Relaxed structures: In4Al3N2As5

In In4Al3N2As5, every As atom was replaced by P or Sb. Each began in the structure of In4Al3N2As5, and the atoms and the lattice relaxed within its symmetry.

In4Al3N2P5 (R3m), unstable to distortion according to a learned potential, relaxed in PBEsol (VASP):
{"group": "R3m", "cell": {"a": 3.833, "c": 66.458}, "sites": [["Al", "3a", 0, 0, 0.1864], ["Al", "3a", 0, 0, 0.3104], ["Al", "3a", 0, 0, 0.9005], ["In", "3a", 0, 0, 0.0274], ["In", "3a", 0, 0, 0.4684], ["In", "3a", 0, 0, 0.6064], ["In", "3a", 0, 0, 0.7479], ["N", "3a", 0, 0, 0.2822], ["N", "3a", 0, 0, 0.5738], ["P", "3a", 0, 0, 0.151], ["P", "3a", 0, 0, 0.4307], ["P", "3a", 0, 0, 0.7103], ["P", "3a", 0, 0, 0.865], ["P", "3a", 0, 0, 0.9896]]}

In4Al3N2Sb5 (R3m), unstable to distortion according to a learned potential, relaxed in r2SCAN (VASP):
{"group": "R3m", "cell": {"a": 4.213, "c": 73.024}, "sites": [["Al", "3a", 0, 0, 0.0949], ["Al", "3a", 0, 0, 0.6944], ["Al", "3a", 0, 0, 0.8112], ["In", "3a", 0, 0, 0.2532], ["In", "3a", 0, 0, 0.3937], ["In", "3a", 0, 0, 0.5313], ["In", "3a", 0, 0, 0.9754], ["N", "3a", 0, 0, 0.423], ["N", "3a", 0, 0, 0.7197], ["Sb", "3a", 0, 0, 0.0133], ["Sb", "3a", 0, 0, 0.1315], ["Sb", "3a", 0, 0, 0.2913], ["Sb", "3a", 0, 0, 0.5695], ["Sb", "3a", 0, 0, 0.8477]]}

In4Al3N2Sb5 (R3m), unstable to distortion according to a learned potential, relaxed in PBEsol (VASP):
{"group": "R3m", "cell": {"a": 4.179, "c": 73.071}, "sites": [["Al", "3a", 0, 0, 0.0945], ["Al", "3a", 0, 0, 0.6946], ["Al", "3a", 0, 0, 0.8111], ["In", "3a", 0, 0, 0.2534], ["In", "3a", 0, 0, 0.3937], ["In", "3a", 0, 0, 0.5314], ["In", "3a", 0, 0, 0.9756], ["N", "3a", 0, 0, 0.423], ["N", "3a", 0, 0, 0.72], ["Sb", "3a", 0, 0, 0.0133], ["Sb", "3a", 0, 0, 0.1311], ["Sb", "3a", 0, 0, 0.2913], ["Sb", "3a", 0, 0, 0.5694], ["Sb", "3a", 0, 0, 0.8476]]}

In4Al3N2P5 (R3m), held on the lattice of In4Al3N2As5, relaxed in r2SCAN (VASP):
{"group": "R3m", "cell": {"a": 3.952, "c": 68.497}, "sites": [["Al", "3a", 0, 0, 0.1], ["Al", "3a", 0, 0, 0.6895], ["Al", "3a", 0, 0, 0.8139], ["In", "3a", 0, 0, 0.2518], ["In", "3a", 0, 0, 0.3936], ["In", "3a", 0, 0, 0.5314], ["In", "3a", 0, 0, 0.9723], ["N", "3a", 0, 0, 0.4259], ["N", "3a", 0, 0, 0.7172], ["P", "3a", 0, 0, 0.0104], ["P", "3a", 0, 0, 0.1353], ["P", "3a", 0, 0, 0.2898], ["P", "3a", 0, 0, 0.5695], ["P", "3a", 0, 0, 0.8492]]}

In4Al3N2P5 (R3m), held on the lattice of In4Al3N2As5, relaxed in PBEsol (VASP):
{"group": "R3m", "cell": {"a": 3.938, "c": 68.563}, "sites": [["Al", "3a", 0, 0, 0.0997], ["Al", "3a", 0, 0, 0.6895], ["Al", "3a", 0, 0, 0.8139], ["In", "3a", 0, 0, 0.252], ["In", "3a", 0, 0, 0.3936], ["In", "3a", 0, 0, 0.5316], ["In", "3a", 0, 0, 0.9724], ["N", "3a", 0, 0, 0.4258], ["N", "3a", 0, 0, 0.7172], ["P", "3a", 0, 0, 0.0103], ["P", "3a", 0, 0, 0.1353], ["P", "3a", 0, 0, 0.2898], ["P", "3a", 0, 0, 0.5696], ["P", "3a", 0, 0, 0.8493]]}
